Computed properties of Pt2Pd3CoSi3 (Pm)

This crystal was built from Pt2Pd3NiSi3 (Pm; itself made from Pt2Si by substitution) by replacing Ni by Co.

How was it computed?
VASP relaxed the cell in PBEsol, with PBE PAW potentials (Si, Co, Pd, Pt), a 500 eV cutoff, Gaussian smearing of 0.1 eV. A copy was also relaxed with the machine-learned potential PET-OMat-S.

Computing times, on virtual CPUs of a shared server
Method | k-points | One run
PBEsol (VASP) | 6×10×6 | 3.9 min on 6 CPUs
PET-OMat-S | n/a | under 1 s on 1 CPU
One run is the wall time to compute the 9-atom cell from scratch, at fixed geometry with those k-points, plus any analysis of its bands, orbitals and charges, which differs between methods.

The density of states is a broadened average over interpolated bands, and can be 20% or more from the value at the Fermi level itself. Bulk Pt2Pd3CoSi3 was computed with parallel spins. At its relaxed geometry under PBEsol, one antiparallel start ends within 15 meV per magnetic atom, so the true order is left open.

Where are the atoms?
data_Pt2Pd3CoSi3
_symmetry_space_group_name_H-M 'Pm'
_symmetry_Int_Tables_number 6
_cell_length_a 6.321
_cell_length_b 3.5
_cell_length_c 6.359
_cell_angle_alpha 90
_cell_angle_beta 118.58
_cell_angle_gamma 90
loop_
_atom_site_label
_atom_site_fract_x
_atom_site_fract_y
_atom_site_fract_z
Si1 0.6751 0 0.3417
Si2 0.3402 0 0.6652
Si3 0.9994 0.5 0.0073
Co1 0.9672 0.5 0.3752
Pd1 0.3936 0.5 0.0069
Pd2 0.2588 0 0.2686
Pd3 0.0138 0 0.7347
Pt1 0.6163 0.5 0.5989
Pt2 0.7357 0 0.0017

What is known of its stability?
At 0 K, PET-OMat-S finds a vibration that is very soft or unstable.

What does the calculation predict?
Property | PBEsol | PET-OMat-S
Formation energy (eV/atom) | −0.610 | −0.565
Spin moment per atom (μB) | 0.10 | n/a
Volume per atom (Å³) | 13.73 | 14.21
Bulk modulus (GPa) | n/a | 166
Density of states at E_F (states/eV per atom) | 0.52 | n/a

It has no band gap in PBEsol.